Monoclinic Rb2Mn6O13 from first principles

The starting structure is that of Rb2Ti6O13 (C2/m), with Ti replaced by Mn.

VASP relaxed the atoms and the lattice in PBE+U, with PBE PAW potentials (O, Mn_pv, Rb_sv), a 520 eV cutoff, Gaussian smearing of 0.05 eV, U = 3.9 eV on Mn d and 6×6×3 k-points along the computed cell's own vectors. r2SCAN was run once at that geometry, with no U, from the same starting spins. The spins are collinear and spin–orbit coupling is left out, so no moment has an orbital part. An atom's moment is the part within a sphere round it, so the atoms' moments needn't add up to the cell's. In a test, such moments on V to Ni lay typically 0.2 to 0.4 μB from measured ordered moments. In a test, a search of spin orders like the one below ended with antiparallel spins for three in four known antiferromagnets, and with parallel ones for seven in eight ferromagnets.

Computing times, on virtual CPUs of a shared Intel Xeon server
Method | k-points | Work | Runs | Total CPU time
PBE+U (VASP) | 6×6×3 | 1 cell of 21 atoms, relaxed | 5 | 4.9 h
r2SCAN (VASP) | 6×6×3 | 1 cell of 21 atoms, fixed geometry | 1 | 2 h
A total includes any relaxation, mostly from another method's geometry, and further runs for band edges, spin states, other properties or references, whose cells and meshes can differ.

In a metal, r2SCAN tends to overstate moments. The PBE+U formation energy is against the pure elements, each relaxed by the same method but with no U on Mn. It includes the fitted corrections of Wang et al. (2021) that the Materials Project uses: −0.687 eV for each O and −1.668 eV for each Mn. In a test on known compounds, such values lay typically 0.05 eV per atom from measured enthalpies, and over 0.18 in one case of ten. It doesn't show whether the crystal is stable against other compounds.

The crystal is monoclinic, C2/m (No. 12), with a = 15.706 Å, b = 3.911 Å, c = 8.876 Å, β = 100.4°. These and the sites are of the conventional cell, and the computed one has 21 atoms.

Element | Site | Position | Spin moment in PBE+U (μB) | Spin moment in r2SCAN (μB)
O | 2a | 0, 0, 0 | −0.15 | 0.05
O | 4i | 0.2374, 0, 0.2355 | −0.19 | −0.10
O | 4i | 0.0832, 0, 0.2873 | −0.12 | 0.03
O | 4i | 0.2946, 0, 0.5786 | −0.14 | −0.05
O | 4i | 0.1379, 0, 0.6058 | −0.10 | 0.04
O | 4i | 0.6482, 0, 0.1035 | −0.22 | −0.04
O | 4i | 0.8397, 0, 0.0991 | −0.16 | 0.11
Mn | 4i | 0.1195, 0, 0.0921 | 3.42 | 3.03
Mn | 4i | 0.1806, 0, 0.4292 | 3.18 | 2.85
Mn | 4i | 0.7632, 0, 0.2293 | 3.32 | 2.87
Rb | 4i | 0.4575, 0, 0.2560 | 0.00 | 0.00

Property | Method and value
Net spin moment of the 21-atom cell | PBE+U gives 18.00 μB, r2SCAN gives 18.00 μB
Formation energy | PBE+U gives −1.772 eV/atom
Volume | PBE+U gives 12.77 Å³ per atom

In PBE+U the state given has parallel spins, and no gap or one of under 0.1 eV. Its spins started with sizes of 5 μB on Mn. The crystal was first relaxed from a start with parallel spins, and two other patterns of signs were then tried at that geometry. The first state is the one given. The nearest other had antiparallel spins that cancel, and lay 30 meV per atom of Mn above it. An order that wasn't tried may lie lower. The relaxation kept the symmetry of the atoms and their starting spins. Any distortions of under 0.02 Å were then averaged out.